Relaxed structures: TaNbCN

In TaNbCN, every Nb atom was replaced by V, Zr or W. Each began in the structure of TaNbCN, and the atoms and the lattice relaxed within its symmetry.

TaZrCN (P4/mmm), held on the lattice of TaNbCN, relaxed in PBEsol (Quantum ESPRESSO):
{"group": "P4/mmm", "cell": {"a": 3.115, "c": 4.418}, "sites": [["C", "1a", 0, 0, 0], ["N", "1d", 0.5, 0.5, 0.5], ["Ta", "1c", 0.5, 0.5, 0], ["Zr", "1b", 0, 0, 0.5]]}
